Computed properties of Na6I5Cl (C2/m)

Na6I5Cl was built from NaCl (Fm-3m) by replacing 83.3% of the Cl by I in an ordered pattern.

Structure relaxed by PBEsol in the program VASP. Also run on that structure: the hybrid HSE06@PBE (GPAW). Relaxed separately: the machine-learned potential SevenNet-0.

Computing times, on virtual CPUs of a shared server
Method | k-points | One run
PBEsol (VASP) | 4×5×5 | not given
HSE06@PBE (GPAW) | 3×3×3 | 4 min on 4 CPUs
SevenNet-0 | n/a | under 1 s on 1 CPU
One run is the wall time to compute the 12-atom cell from scratch, at fixed geometry with those k-points, plus any analysis of its bands, orbitals and charges, which differs between methods.

Spin-orbit coupling is left out of the properties listed below, though the crystal holds I. The formation energy's elemental references include the I2 molecule.

The crystal is monoclinic, C2/m (No. 12), with a = 7.692 Å, b = 13.312 Å, c = 7.675 Å, β = 109.5°. Its sites are Na 8j (0.266, 0.1552, 0.263), 4i (0.730, 0, 0.261); I 4g (0, 0.3301, 0), 2a (0, 0, 0), 4h (0, 0.1664, 1/2); Cl 2d (0, 1/2, 1/2). Na has 1 Cl at 2.94 to 2.95 and 5 I at 3.12 to 3.33 Å.

Property | Method and value
Band gap (eV) | PBEsol gives 3.48, HSE06@PBE gives 4.52
Formation energy (eV/atom) | PBEsol gives −1.469, SevenNet-0 gives −1.459
Volume per atom (Å³) | PBEsol gives 30.86, SevenNet-0 gives 32.50
Bulk modulus (GPa) | SevenNet-0 gives 15
Harmonic-mean electron mass (m_e) | PBEsol gives 0.282
Harmonic-mean hole mass (m_e) | PBEsol gives 0.83

In PBEsol the gap is direct in this ordered cell; the valence edge is mainly I p; the conduction edge is mainly Na s and I s.

At 0 K, SevenNet-0 finds no imaginary vibration at the zone centre. Its PBEsol energy of mixing from NaCl and NaI in the Fm-3m structure is +16 meV/atom.